Relaxed structures: In5Ga3As8

In In5Ga3As8, every In atom was replaced by Al or Sb. Each began in the structure of In5Ga3As8, and the atoms and the lattice relaxed within its symmetry.

In5Ga3As8 (Pmm2), relaxed in r2SCAN (VASP):
{"group": "Pmm2", "cell": {"a": 4.196, "b": 8.396, "c": 11.932}, "sites": [["As", "1c", 0.5, 0, 0.2448], ["As", "1c", 0.5, 0, 0.7593], ["As", "1d", 0.5, 0.5, 0.2407], ["As", "1d", 0.5, 0.5, 0.7442], ["As", "2g", 0, 0.2515, 0.0164], ["As", "2g", 0, 0.2611, 0.5075], ["Ga", "1a", 0, 0, 0.1298], ["Ga", "1b", 0, 0.5, 0.1292], ["Ga", "1b", 0, 0.5, 0.6286], ["In", "1a", 0, 0, 0.6297], ["In", "2h", 0.5, 0.254, 0.3753], ["In", "2h", 0.5, 0.2553, 0.8837]]}

In5Ga3As8 (Pmm2), relaxed in PBEsol (VASP):
{"group": "Pmm2", "cell": {"a": 4.186, "b": 8.379, "c": 11.901}, "sites": [["As", "1c", 0.5, 0, 0.2449], ["As", "1c", 0.5, 0, 0.7593], ["As", "1d", 0.5, 0.5, 0.2407], ["As", "1d", 0.5, 0.5, 0.7443], ["As", "2g", 0, 0.2514, 0.0164], ["As", "2g", 0, 0.2611, 0.5075], ["Ga", "1a", 0, 0, 0.1299], ["Ga", "1b", 0, 0.5, 0.129], ["Ga", "1b", 0, 0.5, 0.6287], ["In", "1a", 0, 0, 0.6296], ["In", "2h", 0.5, 0.2539, 0.3753], ["In", "2h", 0.5, 0.2554, 0.8837]]}

Al5Ga3As8 (Pmm2), relaxed in r2SCAN (VASP):
{"group": "Pmm2", "cell": {"a": 4.013, "b": 8.027, "c": 11.34}, "sites": [["Al", "1a", 0, 0, 0.6297], ["Al", "2h", 0.5, 0.2497, 0.8796], ["Al", "2h", 0.5, 0.2504, 0.3794], ["As", "1c", 0.5, 0, 0.255], ["As", "1c", 0.5, 0, 0.7546], ["As", "1d", 0.5, 0.5, 0.2547], ["As", "1d", 0.5, 0.5, 0.755], ["As", "2g", 0, 0.2496, 0.5042], ["As", "2g", 0, 0.2501, 0.0041], ["Ga", "1a", 0, 0, 0.1296], ["Ga", "1b", 0, 0.5, 0.1295], ["Ga", "1b", 0, 0.5, 0.6294]]}

Al5Ga3As8 (Pmm2), relaxed in PBEsol (VASP):
{"group": "Pmm2", "cell": {"a": 4.014, "b": 8.028, "c": 11.342}, "sites": [["Al", "1a", 0, 0, 0.6297], ["Al", "2h", 0.5, 0.2499, 0.8797], ["Al", "2h", 0.5, 0.2505, 0.3793], ["As", "1c", 0.5, 0, 0.2546], ["As", "1c", 0.5, 0, 0.7547], ["As", "1d", 0.5, 0.5, 0.2542], ["As", "1d", 0.5, 0.5, 0.7546], ["As", "2g", 0, 0.2501, 0.5043], ["As", "2g", 0, 0.2502, 0.0046], ["Ga", "1a", 0, 0, 0.1295], ["Ga", "1b", 0, 0.5, 0.1295], ["Ga", "1b", 0, 0.5, 0.6294]]}

Sb5Ga3As8 (Pmm2), unstable to distortion according to a learned potential, relaxed in PBEsol (VASP):
{"group": "Pmm2", "cell": {"a": 4.015, "b": 8.025, "c": 13.441}, "sites": [["As", "1c", 0.5, 0, 0.2577], ["As", "1c", 0.5, 0, 0.8042], ["As", "1d", 0.5, 0.5, 0.2102], ["As", "1d", 0.5, 0.5, 0.698], ["As", "2g", 0, 0.2258, 0.5075], ["As", "2g", 0, 0.2355, 0.0206], ["Ga", "1a", 0, 0, 0.1461], ["Ga", "1b", 0, 0.5, 0.1089], ["Ga", "1b", 0, 0.5, 0.5953], ["Sb", "1a", 0, 0, 0.6716], ["Sb", "2h", 0.5, 0.2829, 0.3729], ["Sb", "2h", 0.5, 0.312, 0.889]]}
